Relaxed structures from a DFT study of interstitial W in TiO2 (I41/amd)

They can include metastable forms and reference structures, such as a clean host or a free molecule. Learned potentials proposed many of the starting structures, and made any amorphous part.

A periodic cell (O48Ti24W, charge +4), relaxed in r2SCAN:
73
Lattice="0 0 9.58 -7.5551 7.5551 0 -9.4438 -1.8888 4.79" pbc="T T T"
Ti -3.671 2.847 1.216
Ti -7.471 6.647 1.158
O -5.558 2.732 1.643
O -11.239 6.63 3.087
O -7.672 6.668 3.077
O -7.519 2.795 3.22
O -3.701 3.019 3.242
Ti -5.678 -0.917 3.593
Ti -5.55 2.83 3.638
Ti -9.405 2.783 3.684
Ti -9.463 6.647 3.732
O -9.426 0.931 4.008
O -5.565 0.95 3.998
O -1.903 0.994 4.006
O -13.228 4.731 3.971
O -9.43 4.716 4.026
O -5.752 4.742 3.975
O -9.603 -0.973 5.57
O -5.679 -0.935 5.568
O -13.283 2.838 5.577
O -9.428 2.818 5.607
O -5.647 2.837 5.574
O -9.474 6.627 5.586
Ti -13.246 4.732 5.921
Ti -9.464 4.69 5.925
Ti -5.691 4.714 5.92
Ti -9.422 0.886 6.006
Ti -5.683 0.949 5.996
Ti -1.93 0.981 6.021
O -11.366 4.708 6.336
O -7.57 4.733 6.34
O -7.558 0.934 6.389
O -3.799 0.933 6.426
O -11.292 1.044 6.435
O -15.136 4.765 6.361
O -13.308 4.622 7.945
O -9.426 0.828 7.969
O -1.893 0.903 7.97
O -5.705 1.122 8.002
O -5.647 4.574 7.953
O -9.476 4.928 7.991
Ti -11.488 4.827 8.264
Ti -7.457 4.798 8.259
Ti -7.574 0.942 8.4
Ti -11.262 0.974 8.422
Ti -3.806 0.984 8.378
Ti -15.174 4.733 8.38
O -7.441 6.619 8.744
O -7.546 -0.921 8.762
O -3.697 2.831 8.828
O -11.495 6.634 8.753
O -10.868 2.952 8.914
O -8.014 2.953 8.906
W -9.438 4.273 9.868
O -15.161 4.739 10.344
O -11.452 4.682 10.344
O -7.467 0.947 10.352
O -3.623 0.925 10.402
O -11.427 0.964 10.39
O -7.426 4.66 10.379
Ti -7.589 -0.957 10.768
O -9.442 5.978 10.756
Ti -11.444 6.665 10.756
Ti -7.366 2.732 10.912
Ti -11.478 2.769 10.91
O -5.671 -0.956 11.168
O -9.455 -0.884 11.167
O -9.417 2.834 11.207
O -13.275 2.867 11.182
O -7.534 -0.899 12.749
O -11.328 2.825 12.798
Ti -9.459 -0.942 13.133
Ti -13.25 2.826 13.226

A periodic cell (O48Ti24W, charge +2), relaxed in r2SCAN:
73
Lattice="0 0 9.58 -7.5551 7.5551 0 -9.4438 -1.8888 4.79" pbc="T T T"
Ti -3.729 2.828 1.182
Ti -7.405 6.675 1.202
O -9.448 6.435 1.481
O -5.62 2.759 1.592
O -7.575 2.76 3.135
O -11.32 6.593 3.145
O -7.578 6.639 3.138
O -3.78 2.832 3.187
Ti -5.694 -0.957 3.6
Ti -9.429 2.726 3.629
Ti -5.645 2.805 3.604
Ti -9.466 6.688 3.636
O -9.465 0.902 3.954
O -5.661 0.928 3.993
O -1.901 0.955 3.956
O -13.184 4.711 3.969
O -9.413 4.708 3.959
O -5.724 4.702 3.976
O -9.421 2.8 5.532
O -9.473 6.613 5.536
O -5.63 -0.961 5.571
O -9.5 -0.95 5.574
O -13.231 2.825 5.562
O -5.74 2.807 5.563
Ti -9.433 4.713 5.821
Ti -13.169 4.706 5.941
Ti -9.431 0.902 5.993
Ti -5.665 0.922 5.98
Ti -1.911 0.979 5.984
Ti -5.69 4.684 5.959
O -7.562 0.893 6.373
O -11.32 0.983 6.381
O -3.785 0.968 6.368
O -11.271 4.702 6.379
O -7.615 4.718 6.399
O -15.067 4.776 6.35
O -9.442 0.928 7.95
O -1.908 0.919 7.947
O -13.27 4.667 7.917
O -5.643 4.749 7.945
O -5.677 0.939 7.959
O -9.445 4.707 8.206
Ti -11.412 4.731 8.344
Ti -7.55 0.914 8.352
Ti -3.782 0.932 8.36
Ti -11.326 0.988 8.358
Ti -15.111 4.704 8.392
Ti -7.476 4.687 8.352
O -7.549 -0.968 8.788
O -11.341 2.822 8.775
O -7.527 2.804 8.783
O -3.775 2.83 8.781
O -11.385 6.62 8.766
O -7.58 6.589 8.801
W -9.532 4.703 10.169
O -11.291 0.924 10.357
O -7.629 0.908 10.364
O -3.726 0.952 10.356
O -15.093 4.689 10.356
O -11.637 4.723 10.419
O -7.452 4.702 10.436
Ti -7.591 -0.988 10.769
Ti -7.405 2.709 10.766
Ti -11.449 2.791 10.769
Ti -11.465 6.667 10.771
O -9.432 2.975 11.049
O -9.46 -1.003 11.173
O -5.731 -0.834 11.2
O -13.279 2.702 11.166
O -11.31 2.836 12.719
O -7.576 -1.003 12.779
Ti -9.462 -1.012 13.134
Ti -13.212 2.806 13.169

A periodic cell (O48Ti24W, charge +6), relaxed in r2SCAN:
73
Lattice="0 0 9.58 -7.5551 7.5551 0 -9.4438 -1.8888 4.79" pbc="T T T"
Ti -3.688 2.902 1.2
Ti -7.335 6.813 1.186
O -9.456 6.452 1.447
O -5.581 2.804 1.592
O -7.574 2.763 3.116
O -11.33 6.695 3.11
O -7.604 6.682 3.097
O -3.766 2.899 3.196
Ti -5.726 -0.904 3.609
Ti -9.407 2.715 3.612
Ti -5.622 2.819 3.605
Ti -9.502 6.752 3.616
O -9.44 4.736 3.9
O -9.469 0.913 3.957
O -5.668 0.958 3.992
O -1.881 1 3.959
O -13.125 4.746 3.982
O -5.767 4.727 3.981
O -9.427 2.838 5.511
O -9.492 6.627 5.514
O -9.509 -0.889 5.588
O -5.616 -0.929 5.576
O -5.74 2.841 5.573
O -13.157 2.868 5.558
Ti -9.442 4.731 5.738
Ti -5.724 4.697 5.892
Ti -13.173 4.767 5.895
Ti -1.935 0.935 6.013
Ti -9.412 0.974 6.013
Ti -5.674 0.957 5.99
O -15.033 4.775 6.344
O -7.557 0.923 6.388
O -11.301 1.003 6.403
O -3.79 1.015 6.388
O -11.231 4.743 6.478
O -7.668 4.729 6.483
O -1.919 0.828 7.968
O -5.675 0.952 7.972
O -9.431 1.051 7.969
O -13.318 4.693 7.966
O -5.581 4.762 7.967
Ti -11.311 0.996 8.346
Ti -7.309 4.709 8.311
Ti -11.59 4.759 8.306
Ti -7.546 0.933 8.357
Ti -3.799 0.983 8.353
Ti -15.21 4.75 8.41
O -9.455 4.74 8.56
O -7.586 -0.938 8.783
O -11.394 2.89 8.841
O -7.454 2.869 8.844
O -3.745 2.852 8.779
O -11.46 6.6 8.843
O -7.497 6.579 8.847
W -9.449 4.735 10.344
O -11.29 0.911 10.374
O -7.627 0.9 10.375
O -3.714 1.01 10.373
O -15.214 4.708 10.35
O -11.324 4.74 10.527
O -7.578 4.725 10.525
Ti -7.658 -0.994 10.778
Ti -4.025 -0.722 10.776
Ti -7.325 2.631 10.784
Ti -11.561 2.654 10.758
O -9.439 3.022 11.028
O -13.308 2.822 11.127
O -9.491 -0.954 11.196
O -5.766 -0.892 11.173
O -11.3 2.788 12.672
O -7.583 -0.993 12.779
Ti -9.481 -0.974 13.139
Ti -13.131 2.834 13.203

A periodic cell (O48Ti24W, charge +3, atomic moments summing to 0.9 μB), relaxed in r2SCAN:
73
Lattice="0 0 9.58 -7.5551 7.5551 0 -9.4438 -1.8888 4.79" pbc="T T T"
Ti -3.712 2.848 1.189
Ti -7.374 6.693 1.204
O -9.458 6.382 1.462
O -5.604 2.751 1.591
O -7.578 2.755 3.124
O -11.327 6.64 3.13
O -7.585 6.651 3.124
O -3.773 2.852 3.192
Ti -5.709 -0.952 3.614
Ti -9.431 2.732 3.617
Ti -5.64 2.808 3.608
Ti -9.47 6.68 3.623
O -9.459 0.903 3.956
O -5.667 0.93 3.993
O -1.896 0.956 3.958
O -13.157 4.713 3.971
O -9.434 4.709 3.958
O -5.737 4.704 3.971
O -9.424 2.803 5.521
O -9.481 6.608 5.525
O -5.638 -0.957 5.57
O -9.508 -0.944 5.583
O -13.23 2.83 5.56
O -5.732 2.813 5.563
Ti -9.442 4.708 5.822
Ti -13.154 4.718 5.943
Ti -5.734 4.689 5.948
Ti -9.421 0.915 5.992
Ti -5.671 0.929 5.983
Ti -1.924 0.948 5.987
O -15.055 4.766 6.343
O -7.559 0.9 6.377
O -11.314 0.99 6.387
O -3.788 0.969 6.375
O -11.279 4.699 6.378
O -7.616 4.722 6.386
O -9.437 0.942 7.949
O -1.912 0.904 7.948
O -13.268 4.675 7.927
O -5.634 4.749 7.934
O -5.674 0.926 7.965
O -9.445 4.705 8.168
Ti -11.411 4.725 8.344
Ti -7.479 4.692 8.348
Ti -7.553 0.915 8.358
Ti -3.785 0.937 8.361
Ti -11.316 0.975 8.355
Ti -15.111 4.705 8.393
O -7.563 -0.965 8.79
O -11.326 2.826 8.807
O -7.521 2.807 8.796
O -3.774 2.825 8.787
O -11.372 6.61 8.802
O -7.581 6.589 8.813
W -9.467 4.7 10.135
O -15.107 4.691 10.35
O -11.285 0.91 10.367
O -7.636 0.903 10.373
O -3.711 0.956 10.373
O -7.441 4.7 10.446
O -11.511 4.714 10.452
Ti -7.632 -0.995 10.767
Ti -11.515 2.724 10.78
Ti -7.373 2.694 10.771
Ti -11.527 6.718 10.78
O -9.441 3.018 11.032
O -13.289 2.725 11.143
O -9.473 -1.007 11.179
O -5.744 -0.862 11.181
O -11.316 2.788 12.702
O -7.578 -1.01 12.775
Ti -9.472 -1.004 13.146
Ti -13.227 2.811 13.184

A periodic cell (O48Ti24W, charge +6), relaxed in r2SCAN:
73
Lattice="0 0 9.58 -7.5551 7.5551 0 -9.4438 -1.8888 4.79" pbc="T T T"
Ti -3.762 2.837 1.097
Ti -7.541 6.611 1.268
O -5.614 2.716 1.572
O -9.452 6.548 1.612
O -7.616 2.852 3.171
O -3.905 3.021 3.202
O -11.374 6.542 3.189
O -7.572 6.701 3.207
Ti -5.678 -0.99 3.602
Ti -9.457 6.593 3.556
Ti -5.768 2.834 3.681
Ti -9.536 2.885 3.702
O -5.671 0.926 3.996
O -2.113 0.942 3.99
O -13.323 4.702 4.006
O -9.467 4.722 4.014
O -5.807 4.715 4.043
O -9.457 0.949 4.071
O -9.452 -0.955 5.601
O -5.707 -0.964 5.592
O -13.27 2.816 5.581
O -9.51 2.831 5.622
O -5.74 2.799 5.585
O -9.302 6.595 5.58
Ti -1.97 0.812 5.945
Ti -5.616 0.892 5.907
Ti -9.43 0.952 5.949
Ti -13.239 4.7 6.014
Ti -9.501 4.737 6.022
Ti -5.829 4.678 6.008
O -3.767 0.917 6.373
O -15.114 4.744 6.443
O -11.36 4.771 6.403
O -11.318 0.93 6.459
O -7.57 0.925 6.464
O -7.631 4.644 6.463
O -1.788 0.865 7.883
O -5.537 1.082 7.994
O -13.212 4.494 8.009
O -5.763 4.527 8.042
O -9.497 4.748 7.995
O -9.455 0.709 8.234
Ti -11.64 0.884 8.289
Ti -7.255 0.857 8.3
Ti -3.635 0.921 8.4
Ti -15.1 4.684 8.388
Ti -7.656 4.727 8.426
Ti -11.351 4.753 8.39
O -7.323 -0.962 8.801
O -3.645 2.822 8.78
O -11.361 6.595 8.771
O -7.571 6.574 8.802
O -10.973 2.673 8.957
O -7.962 2.685 8.961
W -9.466 1.294 9.976
O -11.325 0.947 10.423
O -7.616 0.948 10.414
O -3.688 0.929 10.354
O -15.265 4.702 10.42
O -11.445 4.738 10.368
O -7.491 4.729 10.411
Ti -7.457 -1.073 10.779
O -9.452 -0.457 10.827
Ti -11.325 6.641 10.803
Ti -11.609 2.998 10.878
Ti -7.353 2.973 10.876
O -5.672 -0.896 11.19
O -9.478 2.74 11.164
O -13.367 2.842 11.195
O -7.645 -0.99 12.701
O -11.376 2.894 12.751
Ti -13.373 2.839 13.221
Ti -9.423 -0.984 13.302

A periodic cell (O48Ti24W, charge +5, atomic moments summing to 0.9 μB), relaxed in r2SCAN:
73
Lattice="0 0 9.58 -7.5551 7.5551 0 -9.4438 -1.8888 4.79" pbc="T T T"
Ti -3.72 2.858 1.171
Ti -7.576 6.608 1.22
O -5.596 2.879 1.628
O -9.454 6.574 1.611
O -7.63 2.864 3.13
O -3.851 2.833 3.235
O -7.582 6.589 3.174
O -11.331 6.667 3.187
Ti -5.658 -0.913 3.584
Ti -9.476 6.634 3.57
Ti -5.731 2.836 3.655
Ti -9.441 2.868 3.773
O -1.829 0.944 3.983
O -9.394 0.968 4.048
O -5.704 0.972 4.004
O -5.7 4.731 4.017
O -13.148 4.757 4.006
O -9.461 4.76 4.054
O -9.449 -0.948 5.611
O -5.661 -0.913 5.582
O -13.132 2.871 5.6
O -9.44 2.861 5.628
O -5.758 2.854 5.599
O -9.424 6.672 5.611
Ti -9.399 0.873 5.946
Ti -5.604 0.955 5.962
Ti -1.85 1.006 6.006
Ti -13.262 4.773 5.967
Ti -9.464 4.848 5.956
Ti -5.705 4.751 5.959
O -3.749 1.035 6.375
O -15.12 4.704 6.376
O -11.288 0.923 6.475
O -7.565 0.905 6.465
O -11.304 4.823 6.461
O -7.576 4.811 6.476
O -5.564 0.914 7.982
O -1.844 1.007 7.96
O -13.299 4.8 7.98
O -5.578 4.795 8.025
O -9.432 1.172 8.142
O -9.441 4.541 8.147
Ti -11.552 0.822 8.385
Ti -7.309 0.787 8.374
Ti -3.671 1.026 8.385
Ti -15.194 4.7 8.38
Ti -11.552 4.928 8.374
Ti -7.324 4.915 8.387
O -11.371 2.876 8.681
O -7.482 2.859 8.656
O -7.614 -0.961 8.776
O -3.711 2.886 8.808
O -11.246 6.682 8.777
O -7.603 6.676 8.78
W -9.421 2.857 8.881
O -11.35 1.002 10.319
O -7.483 0.987 10.316
O -11.416 4.744 10.33
O -7.517 4.719 10.322
O -3.741 0.982 10.368
O -15.124 4.743 10.37
Ti -7.536 -0.942 10.794
Ti -7.373 2.843 10.821
Ti -11.51 2.883 10.814
O -9.444 2.871 10.776
Ti -11.334 6.66 10.792
O -5.658 -0.891 11.18
O -9.414 -0.829 11.189
O -13.277 2.828 11.21
O -11.244 2.858 12.704
O -7.54 -0.973 12.767
Ti -9.397 -0.905 13.149
Ti -13.143 2.894 13.239

A periodic cell (O48Ti24W, charge +3, atomic moments summing to 0.9 μB), relaxed in r2SCAN:
73
Lattice="0 0 9.58 -7.5551 7.5551 0 -9.4438 -1.8888 4.79" pbc="T T T"
W -5.619 4.72 0.567
Ti -3.558 2.683 1.221
Ti -7.712 6.72 1.222
O -5.631 3.046 1.473
O -9.485 6.697 1.618
O -7.495 2.767 3.15
O -3.771 2.784 3.148
O -11.319 6.524 3.222
O -7.514 6.651 3.153
Ti -5.664 -1.007 3.602
Ti -9.422 2.806 3.626
Ti -9.449 6.607 3.637
Ti -5.627 2.743 3.659
O -9.427 0.934 4.025
O -5.615 0.902 3.996
O -1.879 0.926 4.023
O -9.321 4.706 4
O -5.641 4.707 3.997
O -13.245 4.691 4.056
O -9.323 -0.941 5.599
O -5.711 -0.947 5.615
O -9.461 2.826 5.592
O -5.63 2.808 5.561
O -9.378 6.599 5.589
O -13.036 2.811 5.689
Ti -5.646 4.707 5.878
Ti -5.614 0.913 6.014
Ti -1.864 0.924 6.009
Ti -9.35 0.956 6
Ti -9.36 4.713 5.961
Ti -13.02 4.801 6.027
O -15.087 4.49 6.29
O -11.236 0.807 6.414
O -3.754 0.9 6.409
O -7.511 0.988 6.412
O -7.49 4.693 6.411
O -11.251 4.812 6.387
O -9.409 0.943 8.011
O -1.864 0.903 7.992
O -5.632 0.964 7.98
O -13.221 4.735 7.952
O -9.462 4.673 7.96
O -5.656 4.668 8.179
Ti -11.28 0.919 8.429
Ti -3.754 0.912 8.387
Ti -7.515 0.96 8.38
Ti -11.313 4.708 8.42
Ti -7.63 4.714 8.37
Ti -15.108 4.773 8.448
O -7.515 -0.943 8.786
O -11.359 2.811 8.783
O -7.557 2.817 8.833
O -3.695 2.799 8.825
O -11.325 6.586 8.822
O -7.551 6.6 8.816
O -11.368 0.926 10.383
O -7.446 0.912 10.397
O -3.854 0.899 10.407
O -15.139 4.713 10.358
O -11.283 4.689 10.379
O -7.657 4.716 10.458
Ti -7.552 -0.946 10.809
Ti -7.705 2.713 10.8
Ti -11.368 2.803 10.765
Ti -11.378 6.555 10.799
O -5.665 -1.033 11.212
O -9.423 -0.906 11.19
O -9.471 2.724 11.172
O -13.251 2.839 11.193
O -11.264 2.881 12.744
O -7.543 -0.964 12.768
Ti -9.425 -0.957 13.171
Ti -13.124 2.793 13.157

A periodic cell (O96Ti48W, charge +4), relaxed in r2SCAN:
145
Lattice="0 -7.5551 9.58 0 7.5551 9.58 -11.3326 -7.5551 0" pbc="T T T"
O -3.882 -2.888 0.785
Ti -7.623 -4.728 1.19
O -1.881 -1.576 1.171
O -5.73 -4.737 1.632
O -3.665 -0.925 3.077
O -0.098 -0.924 3.082
O -3.785 -4.757 3.224
O -7.582 -4.715 3.202
Ti -9.447 -8.491 3.606
Ti -9.466 -4.732 3.601
Ti -5.652 -0.938 3.603
Ti -5.738 -4.722 3.663
Ti -1.884 -0.968 3.742
O -9.49 -6.619 3.999
O -5.686 -6.611 4.014
O -1.879 -2.861 4.031
O -5.613 -2.823 3.998
O -1.882 0.945 4.013
O -9.503 -8.488 5.575
O -9.411 -4.726 5.563
O -5.701 -4.72 5.6
O -1.879 -4.747 5.615
O -5.59 -0.934 5.573
O -1.886 -0.949 5.602
O -1.877 2.847 5.6
Ti -9.364 -2.839 5.925
Ti -9.459 -10.372 5.982
Ti -9.451 -6.597 5.996
Ti -5.689 -6.625 6.004
Ti -1.88 -2.872 6.031
Ti -5.636 -2.818 5.986
Ti -5.64 0.956 6.001
Ti -1.877 0.98 6.002
O -11.302 -2.831 6.327
O -7.578 -6.654 6.411
O -3.78 -6.604 6.397
O -3.756 -2.855 6.407
O -0.006 -2.852 6.406
O -7.514 -2.788 6.379
O -3.756 0.997 6.417
O -0.003 0.984 6.413
O -9.379 -2.961 7.941
O -9.457 -10.383 7.973
O -1.88 -6.671 7.978
O -5.675 -6.591 7.981
O -9.477 -6.466 8.007
O -5.638 -2.82 7.976
O -1.88 -2.818 8.001
O -1.88 0.843 7.969
O -5.618 1.083 8.007
O -1.883 4.918 7.978
Ti -11.196 -2.76 8.233
Ti -11.326 -10.389 8.391
Ti -7.597 -10.393 8.39
Ti -7.569 -6.604 8.394
Ti -3.788 -6.581 8.35
Ti -7.501 -2.835 8.392
Ti -3.769 -2.82 8.393
Ti -3.739 0.945 8.396
Ti -0.021 0.927 8.397
Ti -7.527 0.951 8.393
O -11.329 -12.283 8.796
O -11.309 -8.476 8.785
O -7.569 -8.5 8.785
O -3.891 -8.496 8.751
O -7.482 -4.72 8.803
O -3.766 -4.721 8.797
O -11.202 -0.948 8.756
O -7.532 -0.944 8.788
O -3.778 -0.914 8.788
O -3.323 2.95 8.9
O -0.441 2.956 8.9
W -1.879 4.276 9.858
O -11.322 -10.381 10.373
O -7.567 -10.39 10.373
O -11.252 -6.605 10.366
O -7.547 -6.618 10.375
O -3.649 -6.632 10.377
O -0.12 -6.637 10.376
O -11.211 -2.892 10.378
O -7.537 -2.834 10.376
O -3.773 -2.822 10.374
O -7.542 0.939 10.377
O -3.853 0.955 10.37
Ti -3.884 -8.453 10.74
Ti -11.212 -0.903 10.742
Ti -11.319 -8.519 10.794
Ti -7.586 -8.502 10.769
Ti -7.471 -4.726 10.768
Ti -3.746 -4.712 10.775
Ti -0.018 -4.72 10.774
Ti -3.777 -0.957 10.793
Ti -7.511 -0.945 10.772
Ti -11.154 -4.82 10.915
Ti -3.939 2.739 10.914
O -9.473 -12.327 11.179
O -9.432 -8.499 11.197
O -5.663 -8.504 11.168
O -9.363 -4.753 11.213
O -5.623 -4.767 11.179
O -1.882 -4.685 11.193
O -5.664 -0.951 11.198
O -9.433 -0.941 11.172
O -1.882 -0.899 11.171
O -1.879 2.849 11.208
O -11.322 -8.491 12.763
O -7.515 -8.494 12.774
O -11.307 -4.759 12.805
O -7.511 -4.712 12.782
O -3.754 -4.711 12.767
O -0.008 -4.712 12.767
O -7.58 -0.94 12.776
O -3.774 -0.931 12.764
Ti -9.423 -8.485 13.184
Ti -9.352 -4.723 13.244
Ti -5.627 -4.738 13.182
Ti -1.88 -4.74 13.177
Ti -5.675 -0.934 13.184
Ti -1.883 -0.929 13.152
Ti -1.876 2.799 13.282
O -9.425 -10.383 13.556
O -9.407 -6.61 13.593
O -5.599 -6.622 13.577
O -9.483 -2.823 13.576
O -5.664 -2.831 13.559
O -1.882 -2.826 13.577
O -1.879 0.936 13.586
O -5.692 -4.73 15.143
O -9.427 -8.5 15.164
O -9.396 -4.721 15.181
O -5.668 -0.946 15.166
O -1.885 -0.944 15.153
Ti -5.732 -2.841 15.505
Ti -1.884 -2.825 15.485
Ti -9.405 -6.625 15.588
Ti -1.881 0.892 15.604
O -3.795 -2.839 15.906
O -7.516 -6.655 15.991
O -11.315 -6.611 15.975
O -7.582 -2.79 15.957
O -5.717 -2.957 17.522
O -9.421 -6.591 17.56
Ti -3.902 -2.749 17.816
Ti -11.312 -6.594 17.93
O -7.61 -4.722 18.382

A periodic cell (O96Ti48W, charge +2), relaxed in r2SCAN:
145
Lattice="0 -7.5551 9.58 0 7.5551 9.58 -11.3326 -7.5551 0" pbc="T T T"
O -4.04 -2.836 0.85
Ti -7.589 -4.732 1.192
O -1.882 -1.114 1.473
O -5.719 -4.828 1.625
O -0.015 -0.911 3.148
O -7.563 -4.699 3.205
O -3.748 -4.724 3.152
O -3.749 -0.944 3.153
Ti -9.415 -8.492 3.617
Ti -9.444 -4.719 3.602
Ti -5.683 -4.733 3.611
Ti -1.89 -0.93 3.669
O -9.437 -6.608 3.999
O -5.652 -6.617 4.001
O -5.632 -2.836 3.982
O -1.868 -2.836 3.97
O -1.889 0.944 3.985
O -9.444 -8.498 5.573
O -9.451 -4.72 5.587
O -5.657 -4.728 5.576
O -1.882 -4.732 5.564
O -5.659 -0.947 5.578
O -1.885 -0.942 5.567
O -1.88 2.826 5.582
Ti -9.444 -10.387 5.974
Ti -9.427 -6.603 5.988
Ti -5.666 -6.621 5.99
Ti -9.41 -2.832 5.971
Ti -5.65 -2.838 5.97
Ti -1.882 -2.838 5.989
Ti -5.665 0.945 5.991
Ti -1.885 0.972 6.011
O -11.328 -6.623 6.387
O -7.548 -6.616 6.386
O -3.768 -6.608 6.389
O -7.536 -2.837 6.369
O -3.76 -2.838 6.375
O -0.004 -2.836 6.378
O -3.769 0.935 6.388
O -0.024 4.72 6.409
O -9.451 -10.392 7.956
O -9.434 -6.613 7.968
O -5.664 -6.614 7.971
O -1.88 -6.627 7.967
O -9.387 -2.832 7.951
O -5.646 -2.838 7.955
O -1.881 -2.839 7.956
O -5.664 0.942 7.972
O -1.88 0.951 7.968
O -1.876 4.718 8.193
Ti -11.227 -2.839 8.348
Ti -11.329 -10.395 8.365
Ti -7.578 -10.395 8.381
Ti -11.319 -6.624 8.358
Ti -7.547 -6.617 8.385
Ti -3.777 -6.609 8.369
Ti -7.508 -2.837 8.38
Ti -3.767 -2.835 8.372
Ti -7.547 0.941 8.383
Ti -3.777 0.941 8.37
O -11.33 -12.28 8.783
O -11.331 -8.506 8.782
O -7.568 -8.508 8.791
O -3.795 -8.489 8.784
O -11.302 -4.735 8.793
O -7.527 -4.723 8.786
O -3.765 -4.721 8.781
O -7.522 -0.951 8.787
O -3.766 -0.953 8.78
O -11.306 -0.941 8.794
O -3.791 2.817 8.784
W -1.951 4.715 10.159
O -11.326 -10.393 10.36
O -7.53 -10.394 10.372
O -7.568 -6.612 10.361
O -3.745 -6.594 10.37
O -0.012 -6.595 10.375
O -11.205 -2.837 10.434
O -7.54 -2.837 10.368
O -3.775 -2.837 10.361
O -7.568 0.936 10.361
O -3.747 0.919 10.37
O -0.009 0.919 10.374
Ti -11.33 -12.258 10.774
Ti -11.329 -8.53 10.771
Ti -7.591 -8.506 10.769
Ti -3.907 -8.435 10.776
Ti -11.176 -4.817 10.776
Ti -7.494 -4.729 10.764
Ti -3.764 -4.708 10.766
Ti -3.764 -0.962 10.765
Ti -11.176 -0.859 10.78
Ti -7.493 -0.946 10.766
Ti -3.905 2.765 10.774
O -1.88 2.987 11.051
O -9.451 -12.279 11.191
O -9.451 -8.506 11.189
O -5.72 -8.402 11.206
O -9.387 -4.768 11.191
O -5.647 -4.74 11.185
O -1.88 -4.708 11.184
O -1.88 -0.967 11.181
O -9.388 -0.905 11.19
O -5.647 -0.936 11.185
O -0.014 2.798 12.728
O -7.565 -8.527 12.785
O -7.539 -4.709 12.776
O -3.764 -4.716 12.763
O -0.003 -4.722 12.766
O -7.54 -0.961 12.776
O -3.765 -0.958 12.762
O -0.003 -0.948 12.763
Ti -1.887 -0.922 13.148
Ti -9.45 -8.498 13.182
Ti -5.693 -8.496 13.192
Ti -9.411 -4.724 13.195
Ti -5.65 -4.728 13.182
Ti -1.884 -4.75 13.152
Ti -5.653 -0.95 13.182
Ti -1.882 2.812 13.246
O -9.465 -10.387 13.582
O -9.437 -6.612 13.578
O -5.654 -6.612 13.583
O -9.473 -2.832 13.562
O -5.647 -2.837 13.573
O -1.882 -2.836 13.589
O -1.892 0.939 13.561
O -9.451 -8.5 15.165
O -9.442 -4.722 15.153
O -5.652 -4.724 15.163
O -5.651 -0.95 15.162
O -1.878 -0.942 15.159
Ti -1.887 -2.835 15.468
Ti -9.428 -6.615 15.568
Ti -5.689 -2.838 15.551
Ti -1.885 0.91 15.588
O -7.567 -2.834 15.944
O -11.328 -6.603 15.966
O -7.549 -6.611 15.967
O -3.74 -2.834 15.972
O -9.435 -6.618 17.548
O -5.719 -2.843 17.516
Ti -11.32 -6.609 17.938
Ti -3.859 -2.832 17.922
O -7.572 -4.726 18.371
